Crystal record: CsTcF6 (R-3m)

CsTcF6 was modelled from CsReF6 (R-3m) by replacing Re by Tc.

Method
r2SCAN: meta-GGA DFT (VASP), gave the structure
PBEsol: plane-wave DFT (Quantum ESPRESSO), relaxed for itself
AM05+SOC: plane-wave DFT (VASP), at the r2SCAN geometry
MACE-MPA-0: machine-learned potential, relaxed for itself

Computing times, on virtual CPUs of a shared Intel Xeon server
Method | k-points | One run
r2SCAN (VASP) | 7×7×7 | not given
PBEsol (Quantum ESPRESSO) | 7×7×7 | 2.1 min on 2 CPUs
AM05+SOC (VASP) | 7×7×7 | not given
mTASK (VASP) | 7×7×7 | not given
HSE06 (VASP) | 6×6×6 | not given
MACE-MPA-0 | n/a | under 1 s on 1 CPU
One run is the wall time to compute the 8-atom cell from scratch, at fixed geometry with those k-points, plus any analysis of its bands, orbitals and charges, which differs between methods. HSE06 (VASP) takes its exact exchange from every second k-point along each axis.

The density of states is a broadened average over interpolated bands, and can be 20% or more from the value at the Fermi level itself. A review of the runs doubts the density of states, formation energy and band gap, as a missing or small moment may come from starting with too little spin, or none. A review of the runs doubts the density of states, as the average over energy may be far from the value at the Fermi level itself, and can even change the other way.

Structure
The crystal is trigonal (R-3m). Its primitive cell in POSCAR format:
CsTcF6
1.0
0 -4.589 2.646
3.9742 2.2945 2.646
-3.9742 2.2945 2.646
F Cs Tc
6 1 1
Direct
0.749 0.4173 0.749
0.251 0.5827 0.251
0.749 0.749 0.4173
0.251 0.251 0.5827
0.4173 0.749 0.749
0.5827 0.251 0.251
0 0 0
0.5 0.5 0.5

Properties
Property | Method and value
Formation energy (eV/atom) | r2SCAN gives −2.504, PBEsol gives −2.330
Volume per atom (Å³) | r2SCAN gives 18.10, PBEsol gives 18.43, MACE-MPA-0 gives 20.40
Bulk modulus (GPa) | MACE-MPA-0 gives 16
Density of states at E_F (states/eV per atom) | r2SCAN gives 2.01, PBEsol gives 2.01, AM05+SOC gives 1.69
Highest phonon at Γ (cm⁻¹) | PBEsol gives 650, MACE-MPA-0 gives 616

It has no band gap in r2SCAN, and the states at the Fermi level are mainly Tc d and F p. PBEsol+DMFT in the program w2dynamics has no result, as its self-consistent loop didn't settle.

Stability
At 0 K, PBEsol finds a vibration that is very soft or unstable.